Computed properties of SrGeN2 (I-42d)

The starting structure is a calculated one from the Open Quantum Materials Database.

Method
Structure relaxed by HSE06 in our DFT code. Also run on that structure: RPA@r2SCAN (VASP). Relaxed separately: r2SCAN (our DFT code).

Computing times, on virtual CPUs of a shared AMD EPYC server
Method | k-points | One run
HSE06 (our DFT code) | 6×6×6 | 1.8 min on 2 CPUs
r2SCAN (our DFT code) | 6×6×6 | 42 s on 1 CPU
TASK (VASP) | 6×6×6 | not given
GLLB-SC (GPAW) | 6×6×6 | not given
DD-PBE0 (our DFT code) | 4×4×4 | 67 s on 1 CPU
RPA@r2SCAN (VASP) | n/a | not given
HSE06+BSE (VASP) | 6×6×6 | not given
One run is the wall time to compute the 8-atom cell from scratch, at fixed geometry with those k-points, plus any analysis of its bands, orbitals and charges, which differs between methods. One run of DD-PBE0 (our DFT code) leaves out the run for its permittivity. The time of a method with +BSE in its name includes its semilocal bands and screening, but not the run whose gap it borrows. The RPA's time for a cell covers about twenty starts of its program, on the primitive cell and several k-meshes, which count as one run.

The RPA's numerical error is about 5 meV per atom in a crystal with a clear gap and 15 in one without, or at times three times that, so it doesn't resolve smaller differences.

Structure
The crystal is tetragonal (I-42d). Its primitive cell in fractional coordinates:
a, b, c = 5.376, 5.376, 5.376 Å; α, β, γ = 117°, 117°, 95.29°
N 0.375 0.4752 0.6002
N 0.5248 0.125 0.8998
N 0.875 0.7748 0.3998
N 0.2252 0.625 0.1002
Ge 0.5 0.5 0
Ge 0.25 0.75 0.5
Sr 0 0 0
Sr 0.75 0.25 0.5

Sr has 4 N at 2.58 Å; Ge has 4 N at 1.87 Å.

Properties
Band gap (eV): HSE06 gives 3.99, r2SCAN gives 3.23
Formation energy (eV/atom): HSE06 gives −0.568, r2SCAN gives −0.714, RPA@r2SCAN gives −0.676
Volume per atom (Å³): HSE06 gives 14.29, r2SCAN gives 14.33
Harmonic-mean electron mass (m_e): r2SCAN gives 0.300
Harmonic-mean hole mass (m_e): r2SCAN gives 1.02

In HSE06 the gap is direct. GLLB-SC in the program GPAW disagrees on the harmonic-mean hole mass, giving 1.54 m_e. Excitons were added by the Bethe-Salpeter equation (HSE06+BSE, in VASP), on PBEsol bands moved rigidly to the gap of HSE06. The equation's k-mesh and limited bands can put its refractive index 5% off, or 10% near the absorption edge. HSE06's gap is often 1 to 3 eV too narrow in a wide-gap crystal, and about 1 eV in a thin film, which puts the excitons too low by as much, and an index up to 15% too high. In HSE06+BSE, the mean refractive index at 589 nm is 2.50. The cohesive energies that follow leave out zero-point motion and spin-orbit coupling. Auxiliary-field quantum Monte Carlo (AFQMC, in our DFT code with VASP) gives a cohesive energy of 4.56 ± 0.07 eV/atom at the HSE06 geometry, while PBEsol gives 4.87, r2SCAN gives 4.50, Hartree-Fock gives 2.30 and the RPA on Hartree-Fock's orbitals gives 4.08.

Stability
At 0 K, HSE06 finds no imaginary vibration at the zone centre, though the machine-learned potential PET-OMat-S+D3(BJ) finds it unstable, with imaginary vibration in a supercell of 64 atoms (down to 64i cm⁻¹).